Relaxed structures: CsPbBr3

A uniaxial stress strained CsPbBr3 along [110]. Positive strain is tensile. The atoms and the rest of the lattice relaxed, so that the only stress is the imposed one.

CsPbBr3 (Pm-3m), unstable to distortion according to a learned potential, relaxed in SCAN (VASP):
{"group": "Pm-3m", "cell": {"a": 5.917}, "sites": [["Br", "3c", 0, 0.5, 0.5], ["Cs", "1a", 0, 0, 0], ["Pb", "1b", 0.5, 0.5, 0.5]]}

CsPbBr3 (Pm-3m), -0.5% uniaxial strain along [110], relaxed in r2SCAN (VASP):
{"group": "Cmmm", "cell": {"a": 8.364, "b": 8.435, "c": 5.945}, "sites": [["Br", "2b", 0, 0.5, 0], ["Br", "4f", 0.25, 0.25, 0.5], ["Cs", "2a", 0, 0, 0], ["Pb", "2c", 0, 0.5, 0.5]]}

CsPbBr3 (Pm-3m), -0.5% uniaxial strain along [110], relaxed in PBEsol (GPAW):
{"group": "Cmmm", "cell": {"a": 8.272, "b": 8.345, "c": 5.88}, "sites": [["Br", "2b", 0, 0.5, 0], ["Br", "4f", 0.25, 0.25, 0.5], ["Cs", "2a", 0, 0, 0], ["Pb", "2c", 0, 0.5, 0.5]]}

CsPbBr3 (Pm-3m), -0.5% uniaxial strain along [110], relaxed in LDA (VASP):
{"group": "Cmmm", "cell": {"a": 8.145, "b": 8.219, "c": 5.789}, "sites": [["Br", "2b", 0, 0.5, 0], ["Br", "4f", 0.25, 0.25, 0.5], ["Cs", "2a", 0, 0, 0], ["Pb", "2c", 0, 0.5, 0.5]]}

CsPbBr3 (Pm-3m), -0.5% uniaxial strain along [110], relaxed in SCAN (VASP):
{"group": "Cmmm", "cell": {"a": 8.325, "b": 8.398, "c": 5.918}, "sites": [["Br", "2b", 0, 0.5, 0], ["Br", "4f", 0.25, 0.25, 0.5], ["Cs", "2a", 0, 0, 0], ["Pb", "2c", 0, 0.5, 0.5]]}

CsPbBr3 (Pm-3m), +0.5% uniaxial strain along [110], relaxed in r2SCAN (VASP):
{"group": "Cmmm", "cell": {"a": 8.376, "b": 8.448, "c": 5.942}, "sites": [["Br", "2b", 0, 0.5, 0], ["Br", "4f", 0.25, 0.25, 0.5], ["Cs", "2a", 0, 0, 0], ["Pb", "2c", 0, 0.5, 0.5]]}

CsPbBr3 (Pm-3m), +0.5% uniaxial strain along [110], relaxed in PBEsol (GPAW):
{"group": "Cmmm", "cell": {"a": 8.282, "b": 8.355, "c": 5.878}, "sites": [["Br", "2b", 0, 0.5, 0], ["Br", "4f", 0.25, 0.25, 0.5], ["Cs", "2a", 0, 0, 0], ["Pb", "2c", 0, 0.5, 0.5]]}

CsPbBr3 (Pm-3m), +0.5% uniaxial strain along [110], relaxed in LDA (VASP):
{"group": "Cmmm", "cell": {"a": 8.152, "b": 8.227, "c": 5.788}, "sites": [["Br", "2b", 0, 0.5, 0], ["Br", "4f", 0.25, 0.25, 0.5], ["Cs", "2a", 0, 0, 0], ["Pb", "2c", 0, 0.5, 0.5]]}

CsPbBr3 (Pm-3m), +0.5% uniaxial strain along [110], relaxed in SCAN (VASP):
{"group": "Cmmm", "cell": {"a": 8.337, "b": 8.409, "c": 5.915}, "sites": [["Br", "2b", 0, 0.5, 0], ["Br", "4f", 0.25, 0.25, 0.5], ["Cs", "2a", 0, 0, 0], ["Pb", "2c", 0, 0.5, 0.5]]}

CsPbBr3 (Pm-3m), +1% uniaxial strain along [110], relaxed in r2SCAN (VASP):
{"group": "Cmmm", "cell": {"a": 8.347, "b": 8.49, "c": 5.941}, "sites": [["Br", "2b", 0, 0.5, 0], ["Br", "4f", 0.25, 0.25, 0.5], ["Cs", "2a", 0, 0, 0], ["Pb", "2c", 0, 0.5, 0.5]]}

CsPbBr3 (Pm-3m), +1% uniaxial strain along [110], relaxed in LDA (VASP):
{"group": "Cmmm", "cell": {"a": 8.119, "b": 8.268, "c": 5.787}, "sites": [["Br", "2b", 0, 0.5, 0], ["Br", "4f", 0.25, 0.25, 0.5], ["Cs", "2a", 0, 0, 0], ["Pb", "2c", 0, 0.5, 0.5]]}

CsPbBr3 (Pm-3m), +1% uniaxial strain along [110], relaxed in SCAN (VASP):
{"group": "Cmmm", "cell": {"a": 8.307, "b": 8.451, "c": 5.914}, "sites": [["Br", "2b", 0, 0.5, 0], ["Br", "4f", 0.25, 0.25, 0.5], ["Cs", "2a", 0, 0, 0], ["Pb", "2c", 0, 0.5, 0.5]]}

CsPbBr3 (Pm-3m), +1% uniaxial strain along [110], other dimensions held, relaxed in r2SCAN (VASP):
{"group": "Cmmm", "cell": {"a": 8.406, "b": 8.49, "c": 5.944}, "sites": [["Br", "2b", 0, 0.5, 0], ["Br", "4f", 0.25, 0.25, 0.5], ["Cs", "2a", 0, 0, 0], ["Pb", "2c", 0, 0.5, 0.5]]}

CsPbBr3 (Pm-3m), +1% uniaxial strain along [110], other dimensions held, relaxed in PBEsol (GPAW):
{"group": "Cmmm", "cell": {"a": 8.314, "b": 8.397, "c": 5.879}, "sites": [["Br", "2b", 0, 0.5, 0], ["Br", "4f", 0.25, 0.25, 0.5], ["Cs", "2a", 0, 0, 0], ["Pb", "2c", 0, 0.5, 0.5]]}

CsPbBr3 (Pm-3m), +1% uniaxial strain along [110], other dimensions held, relaxed in LDA (VASP):
{"group": "Cmmm", "cell": {"a": 8.186, "b": 8.268, "c": 5.788}, "sites": [["Br", "2b", 0, 0.5, 0], ["Br", "4f", 0.25, 0.25, 0.5], ["Cs", "2a", 0, 0, 0], ["Pb", "2c", 0, 0.5, 0.5]]}

CsPbBr3 (Pm-3m), +1% uniaxial strain along [110], other dimensions held, relaxed in SCAN (VASP):
{"group": "Cmmm", "cell": {"a": 8.367, "b": 8.451, "c": 5.917}, "sites": [["Br", "2b", 0, 0.5, 0], ["Br", "4f", 0.25, 0.25, 0.5], ["Cs", "2a", 0, 0, 0], ["Pb", "2c", 0, 0.5, 0.5]]}
